Relaxed structures: GeSi4

One point defect at a time was put into GeSi4: Si vacancy (site 1 of 8); Si-on-Ge antisite (site 2 of 2); Si interstitial. The perfect cell has 40 atoms. Its lattice was held, and the atoms relaxed.

A neutral Si vacancy (site 1 of 8) in GeSi4 (R3m), 40-atom cell, relaxed in PBEsol (GPAW):
{"group": "R3m", "cell": {"a": 7.76, "c": 47.489}, "sites": [["Ge", "3a", 0, 0, 0.1982], ["Ge", "3a", 0, 0, 0.411], ["Ge", "9b", 0.0021, 0.5011, 0.1997], ["Ge", "9b", 0.0029, 0.5014, 0.3989], ["Si", "3a", 0, 0, 0.0491], ["Si", "3a", 0, 0, 0.2498], ["Si", "3a", 0, 0, 0.602], ["Si", "3a", 0, 0, 0.6528], ["Si", "3a", 0, 0, 0.7996], ["Si", "3a", 0, 0, 0.8494], ["Si", "3a", 0, 0, 0.9995], ["Si", "9b", 0.0018, 0.5009, 0.4493], ["Si", "9b", 0.0021, 0.501, 0.251], ["Si", "9b", 0.0063, 0.5031, 0.0011], ["Si", "9b", 0.016, 0.508, 0.0513], ["Si", "9b", 0.1671, 0.3341, 0.9834], ["Si", "9b", 0.1674, 0.3347, 0.9334], ["Si", "9b", 0.1675, 0.335, 0.1307], ["Si", "9b", 0.1686, 0.3371, 0.1806]]}

A neutral Si-on-Ge antisite (site 2 of 2) in GeSi4 (R3m), 40-atom cell, relaxed in PBEsol (GPAW):
{"group": "R3m", "cell": {"a": 7.76, "c": 47.489}, "sites": [["Ge", "3a", 0, 0, 0.4001], ["Ge", "9b", 0.1667, 0.3333, 0.5335], ["Ge", "9b", 0.1668, 0.3336, 0.7331], ["Si", "3a", 0, 0, 0.0489], ["Si", "3a", 0, 0, 0.2002], ["Si", "3a", 0, 0, 0.25], ["Si", "3a", 0, 0, 0.4509], ["Si", "3a", 0, 0, 0.6004], ["Si", "3a", 0, 0, 0.6501], ["Si", "3a", 0, 0, 0.8], ["Si", "3a", 0, 0, 0.8495], ["Si", "3a", 0, 0, 0.9993], ["Si", "9b", 0.0003, 0.5001, 0.9996], ["Si", "9b", 0.0004, 0.5002, 0.0492], ["Si", "9b", 0.0009, 0.5004, 0.8002], ["Si", "9b", 0.0043, 0.5022, 0.8498], ["Si", "9b", 0.1667, 0.3334, 0.5842], ["Si", "9b", 0.1668, 0.3335, 0.7838], ["Si", "9b", 0.167, 0.334, 0.9832], ["Si", "9b", 0.1671, 0.3342, 0.9335]]}

A neutral Si interstitial in GeSi4 (R3m), 40-atom cell, relaxed in PBEsol (GPAW):
{"group": "R3m", "cell": {"a": 7.76, "c": 47.489}, "sites": [["Ge", "3a", 0, 0, 0.6991], ["Ge", "3a", 0, 0, 0.8999], ["Ge", "9b", 0.0006, 0.5003, 0.8992], ["Ge", "9b", 0.0088, 0.5044, 0.6993], ["Si", "3a", 0, 0, 0.1045], ["Si", "3a", 0, 0, 0.1531], ["Si", "3a", 0, 0, 0.3007], ["Si", "3a", 0, 0, 0.3514], ["Si", "3a", 0, 0, 0.4111], ["Si", "3a", 0, 0, 0.4992], ["Si", "3a", 0, 0, 0.5487], ["Si", "3a", 0, 0, 0.7495], ["Si", "3a", 0, 0, 0.9503], ["Si", "9b", 0.0016, 0.5008, 0.2988], ["Si", "9b", 0.0016, 0.5008, 0.1498], ["Si", "9b", 0.0018, 0.5009, 0.5489], ["Si", "9b", 0.0025, 0.5013, 0.348], ["Si", "9b", 0.003, 0.5015, 0.9499], ["Si", "9b", 0.0043, 0.5021, 0.4995], ["Si", "9b", 0.023, 0.5115, 0.7504], ["Si", "9b", 0.1674, 0.3347, 0.4337]]}
